Hg8S4Te3Se (P3m1)

Hg8S4Te3Se was built from Cd2SSe (P3m1; itself made from CdSe by substitution) by replacing 75% of the Se by Te in an ordered pattern, then replacing Cd by Hg.

How was it computed?
We optimised the atoms and lattice with plane-wave PBE in VASP, keeping the symmetry. For comparison we relaxed it with the machine-learned potential PET-OMat-S.

Computing times, on virtual CPUs of a shared server
Method | k-points | One run
PBE (VASP) | 4×3×3 | 3.7 min on 2 CPUs
r2SCAN (VASP) | 4×3×3 | 3.7 min on 6 CPUs
PET-OMat-S | n/a | under 1 s on 1 CPU
One run is the wall time to compute the 16-atom cell from scratch, at fixed geometry with those k-points, plus any analysis of its bands, orbitals and charges, which differs between methods.

The formation energy's elemental references include the S8 molecule.

Where are the atoms?
The crystal is trigonal (P3m1). Its primitive cell in fractional coordinates:
a, b, c = 7.288, 8.883, 8.883 Å; α, β, γ = 60°, 90°, 90°
S 0.122 0.998 0.998
S 0.122 0.998 0.5041
S 0.122 0.5041 0.998
S 0.1262 0.5 0.5
Se 0.6274 0.8333 0.8333
Te 0.6299 0.8365 0.3318
Te 0.6299 0.3318 0.8365
Te 0.6299 0.3318 0.3318
Hg 0.4771 0.9936 0.9936
Hg 0.4771 0.9936 0.5129
Hg 0.4771 0.5129 0.9936
Hg 0.481 0.5 0.5
Hg 0.0058 0.8333 0.8333
Hg 0.0218 0.8327 0.3337
Hg 0.0218 0.3337 0.8327
Hg 0.0218 0.3337 0.3337

What does the calculation predict?
Method | Formation energy (eV/atom) | Volume per atom (Å³) | Bulk modulus (GPa)
PBE | −0.110 | 31.13 | n/a
PET-OMat-S | −0.116 | 31.13 | 40

It has no band gap in PBE. The force field Stillinger-Weber disagrees on the volume per atom, giving 28.37 Å³.

What is known of its stability?
At 0 K, PET-OMat-S finds no imaginary vibration at the zone centre.